Relaxed structures: BSe

In BSe, every Se atom was replaced by S or Te. Each began in the structure of BSe, and the atoms and the lattice relaxed within its symmetry.

BS (Fmm2), relaxed in r2SCAN+rVV10 (VASP):
{"group": "Fmm2", "cell": {"a": 3.035, "b": 13.909, "c": 5.25}, "sites": [["B", "8c", 0, 0.062, 0], ["S", "8c", 0, 0.1227, 0.6666]]}

BS (Fmm2), relaxed in rev-vdW-DF2 (VASP):
{"group": "Fmm2", "cell": {"a": 3.039, "b": 13.777, "c": 5.255}, "sites": [["B", "8c", 0, 0.0625, 0], ["S", "8c", 0, 0.1244, 0.6666]]}

BTe (Fmm2), relaxed in r2SCAN+rVV10 (VASP):
{"group": "Fmm2", "cell": {"a": 3.552, "b": 15.553, "c": 6.138}, "sites": [["B", "8c", 0, 0.055, 0.0001], ["Te", "8c", 0, 0.1225, 0.6665]]}

BTe (Fmm2), relaxed in rev-vdW-DF2 (VASP):
{"group": "Fmm2", "cell": {"a": 3.564, "b": 15.408, "c": 6.154}, "sites": [["B", "8c", 0, 0.0553, 0.0001], ["Te", "8c", 0, 0.1243, 0.6665]]}

BS (Fmm2), held on the lattice of BSe, relaxed in r2SCAN+rVV10 (VASP):
{"group": "Fmm2", "cell": {"a": 3.241, "b": 14.531, "c": 5.605}, "sites": [["B", "8c", 0, 0.0595, 0], ["S", "8c", 0, 0.1159, 0.6666]]}

BS (Fmm2), held on the lattice of BSe, relaxed in rev-vdW-DF2 (VASP):
{"group": "Fmm2", "cell": {"a": 3.253, "b": 14.413, "c": 5.623}, "sites": [["B", "8c", 0, 0.0599, 0], ["S", "8c", 0, 0.1173, 0.6666]]}
